Y4Cu3Ir (Im-3m)

Y4Cu3Ir was modelled from YIr (Pm-3m) by replacing 75% of the Ir by Cu in an ordered pattern.

Method
PBEsol: plane-wave DFT (VASP), gave the structure
PET-OMAD-S: machine-learned potential, relaxed for itself

Computing times, on virtual CPUs of a shared Intel Xeon server
Method | k-points | One run
PBEsol (VASP) | 8×8×8 | 2.7 min on 1 CPU
PET-OMAD-S | n/a | under 1 s on 1 CPU
One run is the wall time to compute the 8-atom cell from scratch, at fixed geometry with those k-points, plus any analysis of its bands, orbitals and charges, which differs between methods.

The density of states is a broadened average over interpolated bands, and can be 20% or more from the value at the Fermi level itself.

Structure
The crystal is cubic (Im-3m). Its primitive cell in fractional coordinates:
a, b, c = 5.905, 5.905, 5.905 Å; α, β, γ = 70.53°, 70.53°, 109.47°
Y 0.5 0 0
Y 0.5 0.5 0.5
Y 0 0 0.5
Y 0 0.5 0
Cu 0 0 0
Cu 0 0.5 0.5
Cu 0.5 0 0.5
Ir 0.5 0.5 0

Stability
At 0 K, PET-OMAD-S finds no imaginary vibration in a supercell of 64 atoms. Its PBEsol energy of mixing from YIr and YCu in the Pm-3m structure is −29 meV/atom.

Properties
Method | Formation energy (eV/atom) | Volume per atom (Å³) | Bulk modulus (GPa) | Density of states within 0.4 eV of E_F (states/eV per atom)
PBEsol | −0.389 | 19.81 | n/a | 0.67
PET-OMAD-S | −0.394 | 19.79 | 88 | n/a

It has no band gap in PBEsol.